Relaxed structures from a DFT study of Se on As's site in AlAs (F-43m)

They can include metastable forms and reference structures, such as a clean host or a free molecule. Learned potentials proposed many of the starting structures, and made any amorphous part.

A periodic cell (Al27As26Se, charge +1), relaxed in r2SCAN:
54
Lattice="-8.5181 0 8.5181 0 8.5181 8.5181 -8.5181 8.5181 0" pbc="T T T"
Al -2.842 5.67 2.844
Al -0.061 2.89 2.88
Al -5.629 8.46 2.886
As -4.258 4.246 4.256
As -7.114 7.087 4.253
As -9.94 9.913 4.251
Al -5.669 5.67 5.672
Al -0.021 5.666 5.671
Al -8.512 8.517 5.686
Al -2.851 8.502 5.664
Al -11.359 11.349 5.674
Al -5.688 11.354 5.688
As -7.126 4.26 7.083
As -9.946 7.1 7.086
As -4.263 7.094 7.093
As -12.782 9.913 7.093
As -7.096 9.931 7.099
As -9.937 12.758 7.096
Al -0.065 8.459 8.449
Al -5.637 2.89 8.454
Al -8.522 5.698 8.51
Al -2.844 5.665 8.496
Al -11.347 8.517 8.519
Al -5.678 8.512 8.514
Al -8.516 11.345 8.517
Al -2.865 11.354 8.508
Al -5.689 14.175 8.519
As -9.948 4.26 9.906
As -12.779 7.088 9.918
As -7.101 7.101 9.93
Se -15.625 9.922 9.928
As -9.934 9.931 9.936
As -4.264 9.933 9.929
As -12.782 12.773 9.944
As -7.096 12.758 9.936
As -9.945 15.6 9.941
Al -5.687 5.689 11.347
Al -2.855 8.513 11.343
Al -11.346 11.353 11.344
Al -8.513 14.175 11.343
Al -8.518 8.512 11.353
Al -5.675 11.347 11.356
As -9.941 7.095 12.768
As -7.103 9.933 12.767
As -12.782 9.955 12.769
As -15.607 12.774 12.77
As -9.947 12.782 12.767
As -12.782 15.614 12.768
Al -5.69 8.513 14.177
Al -8.525 11.353 14.167
Al -11.363 14.2 14.187
As -9.954 9.953 15.596
As -12.783 12.783 15.604
As -15.61 15.6 15.604

A periodic cell (Al27As26Se, charge -1), relaxed in r2SCAN:
54
Lattice="-8.5181 0 8.5181 0 8.5181 8.5181 -8.5181 8.5181 0" pbc="T T T"
Al -2.849 0.016 2.846
Al -5.68 2.864 2.834
As -7.101 7.115 4.242
As -4.255 4.286 4.259
As -9.929 9.953 4.251
Al -5.669 0.015 5.666
Al -8.514 2.851 5.678
Al -2.833 2.852 5.683
Al -11.351 5.681 5.681
Al -5.682 5.698 5.692
Al -0.021 5.711 5.698
Al -8.512 8.53 5.678
Al -2.69 8.394 5.822
As -7.095 4.26 7.104
As -9.934 7.111 7.1
As -4.312 7.097 7.134
As -12.782 9.951 7.103
As -7.096 9.957 7.095
As -9.937 12.772 7.093
Al -0.76 7.763 7.756
Al -11.355 2.851 8.52
Al -8.513 5.685 8.521
Al -2.814 5.71 8.493
Al -11.355 8.53 8.521
Al -5.7 8.524 8.521
Al -14.174 11.385 8.54
Al -8.529 11.364 8.505
As -9.927 4.258 9.94
As -12.79 7.115 9.933
As -7.089 7.1 9.943
As -9.938 9.957 9.938
As -4.269 9.955 9.938
As -7.108 12.799 9.925
Se -15.597 9.94 9.951
As -12.765 12.774 9.955
As -9.985 15.607 10.001
Al -8.51 8.526 11.332
Al -8.534 14.207 11.349
Al -11.34 5.698 11.351
Al -14.143 8.548 11.408
Al -11.367 11.34 11.392
Al -17.008 11.385 11.378
Al -14.183 14.185 11.368
As -9.897 7.098 12.718
As -7.094 9.955 12.763
As -15.594 12.774 12.788
As -9.928 12.783 12.779
As -12.766 15.636 12.786
As -12.692 9.879 12.86
Al -14.158 11.34 14.185
As -9.91 10.047 15.641
As -12.771 12.784 15.624
As -15.553 15.607 15.565
Al -14.202 14.208 17.018

A periodic cell (Al27As26Se, atomic moments summing to 0.2 μB), relaxed in r2SCAN:
54
Lattice="-8.5181 0 8.5181 0 8.5181 8.5181 -8.5181 8.5181 0" pbc="T T T"
Al -5.666 2.827 2.846
Al -2.84 5.668 2.847
Al -0.071 2.879 2.882
Al -5.62 8.451 2.892
As -4.252 4.252 4.263
As -7.11 7.083 4.259
As -9.94 9.925 4.253
Al -5.662 5.666 5.68
Al -0.022 5.673 5.664
Al -8.525 8.512 5.678
Al -2.852 8.497 5.664
Al -11.354 11.346 5.678
Al -5.689 11.356 5.681
As -7.121 4.254 7.087
As -9.95 7.098 7.08
As -4.268 7.102 7.099
As -12.778 9.925 7.093
As -7.105 9.932 7.093
As -9.939 12.775 7.091
Al -0.073 8.454 8.446
Al -5.623 2.878 8.455
Al -8.532 5.683 8.501
Al -2.846 5.672 8.498
Al -11.355 8.511 8.51
Al -5.681 8.518 8.515
Al -8.527 11.349 8.507
Al -2.859 11.352 8.506
Al -5.685 14.177 8.516
As -9.949 4.261 9.908
As -12.777 7.086 9.921
As -7.107 7.096 9.925
Se -15.622 9.915 9.929
As -9.943 9.935 9.925
As -4.259 9.932 9.935
As -12.783 12.782 9.942
As -7.096 12.756 9.936
As -9.941 15.605 9.94
Al -8.523 8.518 11.345
Al -11.355 11.355 11.343
Al -8.517 14.176 11.347
Al -5.68 5.687 11.352
Al -2.845 8.512 11.353
As -9.938 7.103 12.76
As -7.1 9.93 12.77
As -12.781 9.958 12.773
As -15.613 12.777 12.765
As -9.944 12.778 12.761
As -12.777 15.617 12.774
Al -5.677 8.514 14.186
Al -8.527 11.353 14.171
Al -11.364 14.187 14.186
As -9.954 9.952 15.593
As -12.787 12.778 15.608
As -15.611 15.606 15.607

A periodic cell (Al64As63Se, charge +1), relaxed in r2SCAN:
128
Lattice="-11.3574 0 11.3574 0 11.3574 11.3574 -11.3574 11.3574 0" pbc="T T T"
Al -8.515 5.671 2.842
Al -2.845 5.681 2.845
Al -5.675 8.513 2.847
Al -0.057 2.896 2.892
Al -8.463 11.302 2.895
As -4.26 4.258 4.258
As -7.099 7.097 4.259
As -9.952 9.938 4.257
As -12.776 12.763 4.256
Al -2.843 2.844 5.681
Al -5.678 5.677 5.68
Al -0.008 5.681 5.682
Al -14.197 8.519 5.678
Al -8.511 8.513 5.682
Al -2.842 8.513 5.679
Al -5.675 11.349 5.682
Al -11.354 11.359 5.696
Al -8.521 14.194 5.697
As -7.1 4.258 7.098
As -9.94 7.099 7.097
As -4.259 7.095 7.098
As -12.778 9.938 7.098
As -7.098 9.937 7.098
As -15.617 12.775 7.098
As -9.938 12.778 7.108
As -12.777 15.615 7.098
Al -5.676 2.844 8.514
Al -8.512 5.681 8.512
Al -2.841 5.677 8.517
Al -17.037 8.519 8.517
Al -11.355 8.521 8.519
Al -5.678 8.513 8.515
Al -0.01 8.513 8.513
Al -2.845 11.349 8.512
Al -14.195 11.36 8.52
Al -8.515 11.354 8.522
Al -11.36 14.199 8.524
Al -5.682 14.195 8.519
Al -8.522 17.034 8.52
As -9.956 4.26 9.936
As -12.78 7.103 9.935
As -7.1 7.098 9.937
As -15.617 9.938 9.936
As -9.939 9.94 9.937
As -4.261 9.937 9.936
As -18.459 12.763 9.938
As -12.777 12.777 9.938
As -7.099 12.778 9.937
As -15.618 15.615 9.938
As -9.936 15.615 9.938
As -12.778 18.454 9.938
Al -8.466 2.896 11.3
Al -5.676 5.681 11.35
Al -2.844 8.513 11.348
Al -0.058 11.303 11.299
Al -11.357 5.699 11.358
Al -14.196 8.521 11.359
Al -8.516 8.524 11.353
Al -17.019 11.36 11.36
Al -11.356 11.358 11.358
Al -5.685 11.353 11.353
Al -14.191 14.199 11.354
Al -8.519 14.194 11.358
Al -2.861 14.194 11.357
Al -11.361 17.028 11.354
Al -5.682 17.034 11.359
Al -8.522 19.856 11.359
As -12.779 4.26 12.759
As -15.618 7.099 12.774
As -9.939 7.11 12.776
As -18.458 9.938 12.763
As -12.778 9.94 12.776
As -7.1 9.939 12.777
Se -21.297 12.775 12.776
As -15.608 12.778 12.777
As -9.938 12.777 12.777
As -4.27 12.777 12.775
As -18.458 15.616 12.791
As -12.777 15.615 12.778
As -7.099 15.616 12.775
As -9.938 18.445 12.776
As -15.617 18.456 12.777
As -12.777 21.296 12.788
Al -8.522 5.698 14.193
Al -11.362 8.524 14.199
Al -5.681 8.52 14.193
Al -14.193 11.354 14.2
Al -8.52 11.358 14.195
Al -2.858 11.359 14.192
Al -17.018 14.194 14.194
Al -11.356 14.194 14.195
Al -5.685 14.198 14.199
Al -14.195 17.034 14.193
Al -11.355 19.856 14.192
As -12.778 7.098 15.615
As -15.617 9.937 15.617
As -9.938 9.939 15.615
As -18.456 12.793 15.616
As -12.778 12.778 15.615
As -7.099 12.776 15.615
As -21.281 15.616 15.615
As -15.617 15.62 15.617
As -9.939 15.616 15.615
As -18.456 18.459 15.616
As -12.779 18.456 15.616
As -15.618 21.295 15.615
Al -8.522 8.52 17.034
Al -11.362 11.353 17.029
Al -5.681 11.358 17.034
Al -14.196 14.194 17.033
Al -8.516 14.198 17.029
Al -17.037 17.038 17.035
Al -11.356 17.034 17.032
As -9.94 12.777 18.444
As -12.779 9.938 18.454
As -15.618 12.78 18.454
As -18.455 15.62 18.456
As -12.781 15.62 18.452
As -21.295 18.456 18.455
As -15.618 18.459 18.454
As -18.457 21.295 18.454
Al -8.523 11.359 19.856
Al -11.358 14.194 19.853
Al -14.199 17.039 19.873
As -12.779 12.793 21.293
As -15.619 15.62 21.292
As -18.456 18.456 21.293
As -21.284 21.296 21.295

A periodic cell (Al64As63Se, atomic moments summing to 0.1 μB), relaxed in r2SCAN:
128
Lattice="-11.3574 0 11.3574 0 11.3574 11.3574 -11.3574 11.3574 0" pbc="T T T"
Al -0.071 2.903 2.906
Al -2.836 5.675 2.852
Al -5.679 8.513 2.85
Al -8.46 11.294 2.895
As -4.26 4.254 4.257
As -7.102 7.092 4.257
As -9.949 9.936 4.26
As -12.781 12.762 4.262
Al -2.834 2.849 5.68
Al -5.681 5.671 5.677
Al -0.016 5.676 5.676
Al -14.192 8.52 5.675
Al -8.507 8.514 5.68
Al -5.679 11.342 5.681
Al -11.361 11.352 5.692
Al -8.514 14.199 5.689
As -7.1 4.255 7.095
As -9.939 7.096 7.103
As -4.258 7.095 7.099
As -12.781 9.938 7.099
As -7.103 9.94 7.103
As -15.616 12.779 7.098
As -9.937 12.778 7.102
As -12.774 15.615 7.102
Al -5.681 2.849 8.519
Al -14.196 5.678 8.517
Al -8.503 5.673 8.52
Al -17.04 8.521 8.521
Al -11.362 8.522 8.521
Al -5.68 8.519 8.519
Al -0.011 8.515 8.516
Al -2.841 11.342 8.514
Al -14.192 11.357 8.521
Al -8.516 11.354 8.527
Al -11.363 14.198 8.527
Al -5.687 14.199 8.52
Al -14.192 17.031 8.522
Al -8.52 17.033 8.522
As -9.953 4.261 9.933
As -12.778 7.098 9.935
As -7.101 7.105 9.938
As -15.615 9.938 9.934
As -9.941 9.939 9.938
As -4.262 9.941 9.942
As -18.453 12.762 9.933
As -12.777 12.775 9.938
As -7.099 12.78 9.939
As -15.614 15.614 9.94
As -9.936 15.615 9.938
As -12.771 18.452 9.941
Al -8.447 2.903 11.29
Al -5.682 5.677 11.343
Al -2.838 8.514 11.347
Al -0.062 11.29 11.298
Al -11.361 5.687 11.356
Al -14.191 8.522 11.354
Al -8.514 8.527 11.354
Al -17.025 11.351 11.355
Al -11.361 11.355 11.355
Al -5.689 11.352 11.357
Al -14.187 14.198 11.354
Al -8.517 14.196 11.357
Al -2.853 14.199 11.35
Al -11.36 17.024 11.356
Al -5.685 17.032 11.359
Al -8.514 19.862 11.355
As -12.784 4.261 12.761
As -15.613 7.098 12.776
As -9.938 7.106 12.776
As -18.454 9.935 12.766
As -12.777 9.939 12.773
As -7.1 9.938 12.78
Se -21.297 12.784 12.774
As -15.614 12.778 12.778
As -9.937 12.774 12.777
As -4.262 12.777 12.775
As -18.449 15.621 12.79
As -12.776 15.615 12.779
As -7.098 15.613 12.775
As -15.621 18.457 12.777
As -9.936 18.451 12.778
As -12.78 21.292 12.789
Al -8.516 5.688 14.197
Al -11.362 8.527 14.198
Al -5.684 8.522 14.2
Al -14.186 11.355 14.197
Al -8.514 11.354 14.198
Al -2.851 11.35 14.199
Al -17.025 14.2 14.202
Al -11.358 14.196 14.196
Al -5.687 14.197 14.201
Al -14.191 17.033 14.193
Al -8.514 17.022 14.199
Al -11.361 19.862 14.199
As -12.776 7.105 15.613
As -15.613 9.941 15.611
As -9.935 9.938 15.614
As -18.455 12.785 15.617
As -12.775 12.78 15.615
As -7.098 12.774 15.615
As -21.283 15.621 15.62
As -15.614 15.625 15.617
As -9.939 15.613 15.617
As -18.457 18.457 15.616
As -12.779 18.454 15.617
As -15.619 21.295 15.62
Al -14.196 8.519 17.035
Al -8.513 8.523 17.032
Al -11.358 11.352 17.026
Al -5.683 11.356 17.033
Al -14.192 14.199 17.029
Al -8.511 14.196 17.028
Al -17.041 17.036 17.033
Al -11.357 17.032 17.031
As -12.773 9.941 18.451
As -15.618 12.782 18.454
As -9.939 12.778 18.45
As -18.457 15.623 18.456
As -12.779 15.621 18.452
As -21.294 18.456 18.45
As -15.618 18.459 18.453
As -18.451 21.296 18.454
Al -8.514 11.351 19.861
Al -11.364 14.198 19.862
As -12.78 12.786 21.292
As -15.621 15.623 21.291
As -18.455 18.455 21.293
As -21.283 21.293 21.292

A periodic cell (Al27As26Se, charge +1), relaxed in HSE06:
54
Lattice="-8.5181 0 8.5181 0 8.5181 8.5181 -8.5181 8.5181 0" pbc="T T T"
Al -2.842 5.67 2.844
Al -0.061 2.89 2.88
Al -5.629 8.46 2.886
As -4.258 4.246 4.256
As -7.114 7.087 4.253
As -9.94 9.913 4.251
Al -5.669 5.67 5.672
Al -0.021 5.666 5.671
Al -8.512 8.517 5.686
Al -2.851 8.502 5.664
Al -11.359 11.349 5.674
Al -5.688 11.354 5.688
As -7.126 4.26 7.083
As -9.946 7.1 7.086
As -4.263 7.094 7.093
As -12.782 9.913 7.093
As -7.096 9.931 7.099
As -9.937 12.758 7.096
Al -0.065 8.459 8.449
Al -5.637 2.89 8.454
Al -8.522 5.698 8.51
Al -2.844 5.665 8.496
Al -11.347 8.517 8.519
Al -5.678 8.512 8.514
Al -8.516 11.345 8.517
Al -2.865 11.354 8.508
Al -5.689 14.175 8.519
As -9.948 4.26 9.906
As -12.779 7.088 9.918
As -7.101 7.101 9.93
Se -15.625 9.922 9.928
As -9.934 9.931 9.936
As -4.264 9.933 9.929
As -12.782 12.773 9.944
As -7.096 12.758 9.936
As -9.945 15.6 9.941
Al -5.687 5.689 11.347
Al -2.855 8.513 11.343
Al -11.346 11.353 11.344
Al -8.513 14.175 11.343
Al -8.518 8.512 11.353
Al -5.675 11.347 11.356
As -9.941 7.095 12.768
As -7.103 9.933 12.767
As -12.782 9.955 12.769
As -15.607 12.774 12.77
As -9.947 12.782 12.767
As -12.782 15.614 12.768
Al -5.69 8.513 14.177
Al -8.525 11.353 14.167
Al -11.363 14.2 14.187
As -9.954 9.953 15.596
As -12.783 12.783 15.604
As -15.61 15.6 15.604

A periodic cell (Al27As26Se, net moment 1 μB), relaxed in HSE06:
54
Lattice="-8.5181 0 8.5181 0 8.5181 8.5181 -8.5181 8.5181 0" pbc="T T T"
Al -5.666 2.827 2.846
Al -2.84 5.668 2.847
Al -0.071 2.879 2.882
Al -5.62 8.451 2.892
As -4.252 4.252 4.263
As -7.11 7.083 4.259
As -9.94 9.925 4.253
Al -5.662 5.666 5.68
Al -0.022 5.673 5.664
Al -8.525 8.512 5.678
Al -2.852 8.497 5.664
Al -11.354 11.346 5.678
Al -5.689 11.356 5.681
As -7.121 4.254 7.087
As -9.95 7.098 7.08
As -4.268 7.102 7.099
As -12.778 9.925 7.093
As -7.105 9.932 7.093
As -9.939 12.775 7.091
Al -0.073 8.454 8.446
Al -5.623 2.878 8.455
Al -8.532 5.683 8.501
Al -2.846 5.672 8.498
Al -11.355 8.511 8.51
Al -5.681 8.518 8.515
Al -8.527 11.349 8.507
Al -2.859 11.352 8.506
Al -5.685 14.177 8.516
As -9.949 4.261 9.908
As -12.777 7.086 9.921
As -7.107 7.096 9.925
Se -15.622 9.915 9.929
As -9.943 9.935 9.925
As -4.259 9.932 9.935
As -12.783 12.782 9.942
As -7.096 12.756 9.936
As -9.941 15.605 9.94
Al -8.523 8.518 11.345
Al -11.355 11.355 11.343
Al -8.517 14.176 11.347
Al -5.68 5.687 11.352
Al -2.845 8.512 11.353
As -9.938 7.103 12.76
As -7.1 9.93 12.77
As -12.781 9.958 12.773
As -15.613 12.777 12.765
As -9.944 12.778 12.761
As -12.777 15.617 12.774
Al -5.677 8.514 14.186
Al -8.527 11.353 14.171
Al -11.364 14.187 14.186
As -9.954 9.952 15.593
As -12.787 12.778 15.608
As -15.611 15.606 15.607

A periodic cell (Al27As26Se, charge -1), relaxed in HSE06:
54
Lattice="-8.5181 0 8.5181 0 8.5181 8.5181 -8.5181 8.5181 0" pbc="T T T"
Al -5.679 2.857 2.835
Al -2.851 0.018 2.852
As -7.095 7.122 4.235
As -9.92 9.957 4.243
As -4.255 4.279 4.261
Al -5.663 0.017 5.664
Al -8.511 2.856 5.675
Al -11.35 5.677 5.682
Al -5.682 5.698 5.689
Al -0.022 5.718 5.704
Al -8.511 8.53 5.676
Al -11.349 11.362 5.683
Al -2.685 8.4 5.827
As -7.088 4.255 7.106
As -9.933 7.11 7.1
As -4.308 7.1 7.133
As -12.789 9.956 7.112
As -7.094 9.959 7.09
As -9.94 12.775 7.093
Al -0.751 7.77 7.766
Al -11.357 2.855 8.522
Al -8.513 5.679 8.52
Al -2.808 5.718 8.495
Al -11.357 8.53 8.521
Al -5.703 8.523 8.52
Al -8.531 11.36 8.502
Al -14.186 11.376 8.563
As -9.925 4.253 9.947
As -12.797 7.123 9.939
As -7.09 7.095 9.942
Se -15.633 9.904 9.917
As -9.944 9.96 9.939
As -4.268 9.951 9.935
As -7.108 12.79 9.924
As -12.763 12.778 9.952
As -9.985 15.614 10.007
Al -8.511 8.525 11.328
Al -8.528 14.207 11.346
Al -11.344 5.697 11.351
Al -14.154 8.573 11.398
Al -11.374 11.342 11.394
Al -16.985 11.375 11.365
Al -14.182 14.181 11.368
As -9.898 7.101 12.72
As -7.097 9.951 12.765
As -15.597 12.778 12.79
As -9.926 12.786 12.773
As -12.764 15.632 12.787
As -12.69 9.874 12.863
Al -14.157 11.342 14.179
As -9.904 10.052 15.646
As -12.775 12.787 15.626
As -15.546 15.613 15.566
Al -14.204 14.208 17.023

A periodic cell (Al27As26Se, charge +1), relaxed in DD-RSH-CAM:
54
Lattice="-8.5181 0 8.5181 0 8.5181 8.5181 -8.5181 8.5181 0" pbc="T T T"
Al -2.844 5.669 2.841
Al -0.054 2.884 2.877
Al -5.632 8.463 2.883
As -9.939 9.92 4.249
As -4.262 4.248 4.252
As -7.113 7.092 4.25
Al -2.842 2.833 5.673
Al -5.672 5.668 5.671
Al -0.014 5.668 5.672
Al -8.516 8.515 5.683
Al -2.844 8.498 5.67
Al -5.687 11.349 5.685
As -7.12 4.257 7.086
As -9.944 7.099 7.088
As -4.265 7.093 7.093
As -12.785 9.92 7.093
As -7.1 9.933 7.095
As -9.939 12.766 7.094
Al -5.638 2.884 8.46
Al -8.522 5.689 8.511
Al -2.843 5.668 8.501
Al -11.351 8.515 8.516
Al -5.682 8.511 8.513
Al -0.062 8.462 8.453
Al -8.518 11.346 8.514
Al -2.861 11.35 8.51
Al -5.688 14.177 8.514
As -9.945 4.257 9.913
As -12.783 7.093 9.919
As -7.104 7.099 9.929
Se -15.624 9.922 9.927
As -9.938 9.933 9.932
As -4.265 9.933 9.929
As -12.782 12.773 9.943
As -7.1 12.767 9.932
As -9.94 15.61 9.939
Al -5.686 5.687 11.347
Al -2.853 8.512 11.344
Al -11.348 11.348 11.346
Al -8.517 14.176 11.345
Al -8.52 8.511 11.35
Al -5.682 11.346 11.35
As -9.94 7.093 12.767
As -12.78 9.948 12.772
As -7.103 9.933 12.767
As -15.608 12.774 12.769
As -9.946 12.78 12.768
As -12.781 15.615 12.769
Al -5.689 8.512 14.178
Al -8.523 11.35 14.171
Al -11.363 14.196 14.188
As -9.948 9.952 15.602
As -12.781 12.78 15.605
As -15.612 15.611 15.61

A periodic cell (Al27As26Se, net moment 1 μB), relaxed in DD-RSH-CAM:
54
Lattice="-8.5181 0 8.5181 0 8.5181 8.5181 -8.5181 8.5181 0" pbc="T T T"
Al -5.666 2.827 2.846
Al -2.84 5.668 2.847
Al -0.071 2.879 2.882
Al -5.62 8.451 2.892
As -4.252 4.252 4.263
As -7.11 7.083 4.259
As -9.94 9.925 4.253
Al -5.662 5.666 5.68
Al -0.022 5.673 5.664
Al -8.525 8.512 5.678
Al -2.852 8.497 5.664
Al -11.354 11.346 5.678
Al -5.689 11.356 5.681
As -7.121 4.254 7.087
As -9.95 7.098 7.08
As -4.268 7.102 7.099
As -12.778 9.925 7.093
As -7.105 9.932 7.093
As -9.939 12.775 7.091
Al -0.073 8.454 8.446
Al -5.623 2.878 8.455
Al -8.532 5.683 8.501
Al -2.846 5.672 8.498
Al -11.355 8.511 8.51
Al -5.681 8.518 8.515
Al -8.527 11.349 8.507
Al -2.859 11.352 8.506
Al -5.685 14.177 8.516
As -9.949 4.261 9.908
As -12.777 7.086 9.921
As -7.107 7.096 9.925
Se -15.622 9.915 9.929
As -9.943 9.935 9.925
As -4.259 9.932 9.935
As -12.783 12.782 9.942
As -7.096 12.756 9.936
As -9.941 15.605 9.94
Al -8.523 8.518 11.345
Al -11.355 11.355 11.343
Al -8.517 14.176 11.347
Al -5.68 5.687 11.352
Al -2.845 8.512 11.353
As -9.938 7.103 12.76
As -7.1 9.93 12.77
As -12.781 9.958 12.773
As -15.613 12.777 12.765
As -9.944 12.778 12.761
As -12.777 15.617 12.774
Al -5.677 8.514 14.186
Al -8.527 11.353 14.171
Al -11.364 14.187 14.186
As -9.954 9.952 15.593
As -12.787 12.778 15.608
As -15.611 15.606 15.607

A periodic cell (Al27As26Se, charge -1), relaxed in DD-RSH-CAM:
54
Lattice="-8.5181 0 8.5181 0 8.5181 8.5181 -8.5181 8.5181 0" pbc="T T T"
Al -5.679 2.857 2.835
Al -2.851 0.019 2.853
As -7.094 7.122 4.236
As -9.919 9.959 4.244
As -4.254 4.279 4.261
Al -5.662 0.018 5.664
Al -8.511 2.855 5.675
Al -11.35 5.677 5.682
Al -5.679 5.699 5.69
Al -0.016 5.713 5.701
Al -8.512 8.53 5.676
Al -11.348 11.364 5.685
Al -2.69 8.408 5.821
As -7.087 4.255 7.106
As -9.933 7.11 7.1
As -4.302 7.102 7.134
As -12.789 9.958 7.112
As -7.094 9.959 7.09
As -9.939 12.781 7.094
Al -0.749 7.769 7.767
Al -11.357 2.855 8.523
Al -8.514 5.678 8.52
Al -2.812 5.713 8.501
Al -11.357 8.53 8.521
Al -5.703 8.523 8.52
Al -8.531 11.361 8.502
Al -14.191 11.371 8.565
As -9.925 4.254 9.948
As -12.797 7.123 9.94
As -7.09 7.095 9.942
Se -15.637 9.9 9.912
As -9.944 9.96 9.939
As -4.268 9.951 9.935
As -7.108 12.79 9.924
As -12.768 12.774 9.954
As -9.985 15.614 10.007
Al -8.511 8.525 11.329
Al -8.527 14.207 11.346
Al -11.343 5.698 11.353
Al -14.158 8.574 11.393
Al -11.373 11.342 11.394
Al -16.983 11.37 11.36
Al -14.182 14.182 11.369
As -9.897 7.103 12.726
As -7.097 9.951 12.765
As -15.596 12.774 12.785
As -9.925 12.786 12.774
As -12.763 15.633 12.788
As -12.694 9.877 12.859
Al -14.157 11.343 14.18
As -9.903 10.051 15.647
As -12.775 12.787 15.627
As -15.547 15.613 15.565
Al -14.204 14.208 17.024
